Y2Sc6AlInN10 (P1)

Y2Sc6AlInN10 was built from YSc3InN5 (Cm; itself made from ScN by substitution) by replacing 50% of the In by Al in an ordered pattern.

Structure relaxed by LDA in the program VASP. Also run on that structure: the hybrid HSE06 (VASP). Relaxed separately: the machine-learned potential PET-OMAD-S.

Computing times, on virtual CPUs of a shared server
Method | k-points | Work | Runs | Total CPU time
LDA (VASP) | 4×3×3 | 3 cells of 20 atoms, relaxed | 26 | 1.9 h
r2SCAN+rVV10 (VASP) | 4×3×3 | 2 cells of 20 atoms, fixed geometry | 4 | 1.9 h
HSE06 (VASP) | 2×2×2 | 3 cells of 20 atoms, fixed geometry | 3 | 3.2 h
PET-OMAD-S | n/a | 3 cells of 20 atoms, relaxed, some with phonons and elastic constants | 274 | 2.5 min
This crystal was computed as one of a series. A total includes any relaxation, mostly from another method's geometry, and further runs for band edges, spin states, other properties or references, whose cells and meshes can differ.

The crystal is triclinic (P1). Its primitive cell in POSCAR format:
Y2Sc6AlInN10
1.0
1.5915 5.2451 -0.0176
6.3702 -0.0013 -0.0027
-1.59 1.4817 -6.8631
N Sc Y Al In
10 6 2 1 1
Direct
0.9078 0.9664 0.7077
0.8984 0.4403 0.7088
0.1139 0.0455 0.2879
0.1089 0.5401 0.2789
0.3003 0.1468 0.8905
0.3065 0.6526 0.9098
0.4796 0.7714 0.5097
0.4734 0.243 0.508
0.7013 0.8484 0.0868
0.6967 0.3476 0.0948
0.0027 0.9992 0.9956
0.0045 0.4971 0.9948
0.3985 0.7009 0.1938
0.3969 0.1969 0.1938
0.6027 0.3002 0.8067
0.598 0.8019 0.8068
0.8025 0.9019 0.4028
0.7959 0.3998 0.403
0.2126 0.0992 0.6152
0.199 0.6007 0.6047

Method | Band gap (eV) | Formation energy (eV/atom) | Volume per atom (Å³) | Bulk modulus (GPa)
LDA | 0.36 | −1.889 | 11.46 | n/a
HSE06 | 1.51 | n/a | n/a | n/a
PET-OMAD-S | n/a | −1.679 | 11.69 | 182

In LDA the gap is indirect; the valence edge is mainly N p; the conduction edge is mainly Sc d and Y d.

At 0 K, PET-OMAD-S finds no imaginary vibration in a supercell of 80 atoms. Its LDA energy of mixing from YSc3InN5 and YSc3AlN5 in the Cm structure is +5 meV/atom.